Crystal record: Nb3Ag2 (I4/mmm)

The starting structure is a calculated one from the Open Quantum Materials Database.

We optimised the atoms and lattice with plane-wave r2SCAN in our DFT code, keeping the symmetry. We then ran the hybrid HSE06 (our DFT code) on the result. For comparison we relaxed it with PBEsol (our DFT code) and the machine-learned potential PET-MAD-S 1.6.

Computing times, on virtual CPUs of a shared AMD EPYC server
Method | k-points | One run
r2SCAN (our DFT code) | 12×12×12 | 76 s on 1 CPU
r2SCAN (VASP) | 12×12×12 | not given
PBEsol (our DFT code) | 12×12×12 | 38 s on 1 CPU
r2SCAN+D3(BJ) (our DFT code) | 12×12×12 | 41 s on 1 CPU
HSE06 (our DFT code) | 11×11×11 | 40 s on 16 CPUs
HISS (our DFT code) | 11×11×11 | 33 s on 16 CPUs
PET-MAD-S 1.6 | n/a | under 1 s on 1 CPU
One run is the wall time to compute the 5-atom cell from scratch, at fixed geometry with those k-points, plus any analysis of its bands, orbitals and charges, which differs between methods.

HSE06 tends to make a metal's bands too wide and its moments too large, so a GGA is often nearer to measurement. The density of states is a broadened average over interpolated bands, and can be 20% or more from the value at the Fermi level itself.

The crystal is tetragonal (I4/mmm). Its primitive cell in extended XYZ format, in Å:
5
Lattice="0 -3.376 0 -3.376 0 0 1.688 -1.688 -7.7584" pbc="T T T"
Nb 0 0 0
Nb -1.688 -1.688 -1.491
Nb 0 -3.376 -6.267
Ag -1.688 -1.688 -4.613
Ag 0 -3.376 -3.145

Property | r2SCAN | HSE06 | PBEsol | PET-MAD-S 1.6
Formation energy (eV/atom) | 0.109 | n/a | 0.085 | 0.116
Volume per atom (Å³) | 17.69 | n/a | 17.20 | 17.72
Bulk modulus (GPa) | n/a | n/a | 163 | 139
Density of states at E_F (states/eV per atom) | 0.64 | 0.53 | 0.65 | n/a
Shear modulus (GPa) | n/a | n/a | 63 | 40
Debye temperature from elasticity (K) | n/a | n/a | 333 | 269
Highest phonon at Γ (cm⁻¹) | n/a | n/a | 248 | 213

It has no band gap in r2SCAN, and the states at the Fermi level are mainly Nb d. It has none in HSE06 or HISS either.

At 0 K, PBEsol finds no imaginary vibration at the zone centre. In r2SCAN it is unstable against its elements.